As4TeSe3Cl4 (P1)

This crystal was derived from AsSeCl (C2/m) by replacing 25% of the Se by Te in an ordered pattern.

We optimised the atoms and lattice with plane-wave rVV10 in our DFT code. We then ran the hybrid HSE06+D3(BJ) (VASP) on the result. For comparison we relaxed it with the machine-learned potential PET-OMat-S+D3(BJ).

Computing times, on virtual CPUs of a shared AMD EPYC server
Method | k-points | One run
rVV10 (our DFT code) | 5×5×4 | 3.1 min on 1 CPU
MN12-SX (VASP) | 3×3×3 | not given
HSE06+D3(BJ) (VASP) | 3×3×3 | not given
PET-OMat-S+D3(BJ) | n/a | under 1 s on 1 CPU
One run is the wall time to compute the 12-atom cell from scratch, at fixed geometry with those k-points, plus any analysis of its bands, orbitals and charges, which differs between methods.

Spin-orbit coupling is left out of the properties listed below, though the crystal holds Te. The geometry comes from the rVV10 functional, which tends to make lattice constants too large, by up to about 3%.

The crystal is triclinic (P1). Its primitive cell in POSCAR format:
As4TeSe3Cl4
1.0
-6.361 -1.9046 -0.0612
-0.0115 7.6566 0.0011
1.5745 -3.8314 -6.434
Cl As Te Se
4 4 1 3
Direct
0.236 0.4876 0.3614
0.2184 0.9849 0.3511
0.7647 0.0139 0.6467
0.7626 0.511 0.6437
0.4909 0.756 0.7658
0.4895 0.2513 0.7596
0.5064 0.748 0.2327
0.5023 0.2374 0.2326
0.7802 0.515 0.1419
0.7466 0.0052 0.1373
0.2499 0.9947 0.863
0.2527 0.4951 0.8641

Property | rVV10 | HSE06+D3(BJ) | PET-OMat-S+D3(BJ)
Band gap (eV) | 0.86 | 1.48 | n/a
Formation energy (eV/atom) | −0.448 | n/a | −0.471
Volume per atom (Å³) | 26.18 | n/a | 25.03
Bulk modulus (GPa) | 28 | n/a | 24

In rVV10 the gap is indirect; the valence edge is mainly Se p, Cl p and Te p; the conduction edge is mainly As p. r2SCAN+D3(BJ) in our DFT code has no result, as its relaxation didn't settle in 14 steps. The hybrid HSE06+D3(BJ) in our DFT code has no result, as its relaxation didn't settle in 14 steps.

At 0 K, rVV10 finds no imaginary vibration at the zone centre.